Crystal record: CrTi2NbN4 (R3m)

CrTi2NbN4 was derived from CrV2NbN4 (R3m; itself made from NbN by substitution) by replacing V by Ti.

Method
r2SCAN: meta-GGA DFT (VASP), gave the structure
PBEsol: plane-wave DFT (VASP), relaxed for itself
MACE-MPA-0: machine-learned potential, relaxed for itself

Computing times, on virtual CPUs of a shared Intel Xeon server
Method | k-points | One run
r2SCAN (VASP) | 14×14×14 | not given
PBEsol (VASP) | 14×14×14 | not given
RPA@PBEsol (VASP) | n/a | not given
MACE-MPA-0 | n/a | under 1 s on 1 CPU
PBEsol+DMFT (w2dynamics) | 14×14×14 | 23 min on 16 CPUs
One run is the wall time to compute the 8-atom cell from scratch, at fixed geometry with those k-points, plus any analysis of its bands, orbitals and charges, which differs between methods. The RPA's time for a cell covers about twenty starts of its program, on the primitive cell and several k-meshes, which count as one run. DMFT's k-points and times are for primitive cells, which can have fewer atoms, and one run covers its bands and all the iterations of its loop.

r2SCAN tends to overstate a metal's moments. The density of states is a broadened average over interpolated bands, and can be 20% or more from the value at the Fermi level itself. The spins were started parallel, and another order may lie lower.

Structure
data_CrTi2NbN4
_symmetry_space_group_name_H-M 'R3m'
_symmetry_Int_Tables_number 160
_cell_length_a 3.012
_cell_length_b 3.012
_cell_length_c 29.632
_cell_angle_alpha 90
_cell_angle_beta 90
_cell_angle_gamma 120
loop_
_atom_site_label
_atom_site_fract_x
_atom_site_fract_y
_atom_site_fract_z
N1 0 0 0.0005
N2 0 0 0.7452
N3 0 0 0.5034
N4 0 0 0.2515
Ti1 0 0 0.8762
Ti2 0 0 0.6255
Cr1 0 0 0.3726
Nb1 0 0 0.1252

Properties
Property | Method and value
Formation energy (eV/atom) | r2SCAN gives −1.470, PBEsol gives −1.419, MACE-MPA-0 gives −1.225
Spin moment per atom (μB) | r2SCAN gives 0.28, PBEsol gives 0.23
Volume per atom (Å³) | r2SCAN gives 9.70, PBEsol gives 9.39, MACE-MPA-0 gives 9.65
Bulk modulus (GPa) | MACE-MPA-0 gives 260
Density of states at E_F (states/eV per atom) | r2SCAN gives 0.39, PBEsol gives 0.41

It has no band gap in r2SCAN, and the states at the Fermi level are mainly Ti d and Nb d. Dynamical mean-field theory (PBEsol+DMFT in w2dynamics; U = 5.7 eV and J = 0.7 eV on Cr d; U = 3.1 eV and J = 0.48 eV on Nb d; U = 4.6 eV and J = 0.57 eV on Ti d; a static U of 6 eV on N p) describes the paramagnet at 600 K. Such results depend on U and J, and some true Mott insulators stay metals. The paramagnet is a bad metal, in which d electrons of Cr scatter too strongly to form quasiparticles, so it has no mass enhancement. It has unscreened d moments of up to 2.4 μB.

Stability
At 0 K, MACE-MPA-0 finds no imaginary vibration in a supercell of 32 atoms. The RPA's numerical error is about 5 meV per atom in a crystal with a clear gap and 15 in one without (40 in a magnetic metal), or at times three times that, so it doesn't resolve smaller differences. Its formation energies count from magnetic elements whose own energies can be 0.1 to 0.2 eV per atom off. In RPA@PBEsol (VASP), at the r2SCAN geometry and so with some strain energy, this crystal's formation energy from the elements is −1.245 eV/atom.